Monoclinic Sc4In3AlN8 from first principles

The starting structure is that of ScN (Fm-3m), with 1/8 of the Sc replaced by Al and 3/8 of the Sc replaced by In in one ordered arrangement.

The geometry is from PBEsol (VASP, 520 eV cutoff) under symmetry constraints. Single-point runs followed with r2SCAN+rVV10 (VASP). Values from the machine-learned potential PET-MAD-S 1.6+D3(BJ) follow a separate relaxation.

Computing times, on virtual CPUs of a shared server
Method | k-points | One run
PBEsol (VASP) | 8×5×8 | 3.3 min on 8 CPUs
r2SCAN+rVV10 (VASP) | 8×5×8 | 5.8 min on 12 CPUs
PET-MAD-S 1.6+D3(BJ) | n/a | under 1 s on 1 CPU
One run is the wall time to compute the 16-atom cell from scratch, at fixed geometry with those k-points, plus any analysis of its bands, orbitals and charges, which differs between methods.

The crystal is monoclinic, Cm (No. 8), with a = 20.714 Å, b = 3.190 Å, c = 5.530 Å, β = 95.0°. Its sites are N 2a (0.9303, 0, 0.296), 2a (0.3117, 0, 0.417), 2a (0.6900, 0, 0.566), 2a (0.0651, 0, 0.686), 2a (0.4332, 0, 0.832), 2a (0.8143, 0, 0.953), 2a (0.1880, 0, 0.058), 2a (0.5672, 0, 0.192); Al 2a (0.3725, 0, 0.125); Sc 2a (0.7517, 0, 0.248), 2a (0.1265, 0, 0.375), 2a (0.2514, 0, 0.752), 2a (0.6262, 0, 0.875); In 2a (0.0002, 0, 0.002), 2a (0.4991, 0, 0.498), 2a (0.8727, 0, 0.625).

At 0 K, PET-MAD-S 1.6+D3(BJ) finds no imaginary vibration in a supercell of 32 atoms.

Property | PBEsol | PET-MAD-S 1.6+D3(BJ) | r2SCAN+rVV10
Band gap (eV) | 0.96 | n/a | 1.42
Formation energy (eV/atom) | −1.101 | −1.301 | n/a
Volume per atom (Å³) | 11.38 | 11.25 | n/a
Bulk modulus (GPa) | n/a | 209 | n/a

In PBEsol the gap is indirect; the valence edge is mainly N p; the conduction edge is mainly Sc d.